Relaxed structures: Au2In3Sn

Films of Au2In3Sn with (11-20) faces were cut to different thicknesses. Each has the bulk's composition, and bare surfaces. Indices refer to the conventional cell of the ordered crystal (R3m). On the cubic axes of the simpler crystal in which In and Sn aren't told apart, (11-20) is of the type {110}. The in-plane lattice was held at the bulk's, and all atoms relaxed.

The (11-20) surface of Au2In3Sn (R3m), 4.6 Å film, relaxed in PBEsol (VASP):
12
Lattice="8.0497 0.0001 0 -2.6843 7.5906 0 0 0 15.3242" pbc="T T F"
In 6.681 0.951 6.434
Sn 3.964 2.841 6.392
In 1.368 4.754 6.361
In -1.257 6.621 6.522
Au 4.046 0.024 6.608
Au 6.661 3.785 6.614
Au 2.704 3.819 8.716
Au 5.319 7.58 8.71
In 0.085 2.826 8.802
In 5.339 4.746 8.89
Sn 2.622 6.636 8.932
In 2.71 0.959 8.963

The (11-20) surface of Au2In3Sn (R3m), 7.0 Å film, relaxed in PBEsol (VASP):
18
Lattice="8.0497 0.0001 0 -2.6843 7.5906 0 0 0 17.6484" pbc="T T F"
Sn 4.007 2.851 6.357
In 1.334 4.732 6.429
In 6.696 0.971 6.51
In -1.312 6.63 6.46
Au 4.021 0.037 6.634
Au 6.677 3.79 6.599
In 2.637 1.022 8.824
In 0.054 2.85 8.824
Au 2.739 3.767 8.824
In 5.338 4.725 8.824
Sn 2.703 6.573 8.824
Au -2.665 7.562 8.824
Au 4.021 0.037 11.015
Au 6.677 3.79 11.05
In 6.696 0.971 11.139
In 1.334 4.732 11.219
In -1.312 6.63 11.189
Sn 4.007 2.851 11.291

The (11-20) surface of Au2In3Sn (R3m), 9.3 Å film, relaxed in PBEsol (VASP):
24
Lattice="8.0497 0.0001 0 -2.6843 7.5906 0 0 0 19.9726" pbc="T T F"
In 6.76 0.927 6.359
Sn 3.953 2.878 6.433
In 1.343 4.723 6.379
In -1.369 6.676 6.364
Au 4.031 0.031 6.592
Au 6.674 3.78 6.589
In 2.641 0.961 8.814
In 0.037 2.836 8.796
In 5.378 4.761 8.82
Sn 2.712 6.602 8.777
Au 2.721 3.784 8.916
Au 5.36 7.584 8.864
Au 6.702 3.789 11.109
Au 1.379 7.579 11.057
In 6.72 0.966 11.153
Sn 4.054 2.806 11.196
In 1.299 4.757 11.159
In -1.305 6.631 11.177
Au 2.689 3.827 13.381
Au 5.332 7.576 13.384
Sn 2.611 6.674 13.539
In 2.686 0.927 13.593
In -0.027 2.881 13.609
In 5.418 4.722 13.613
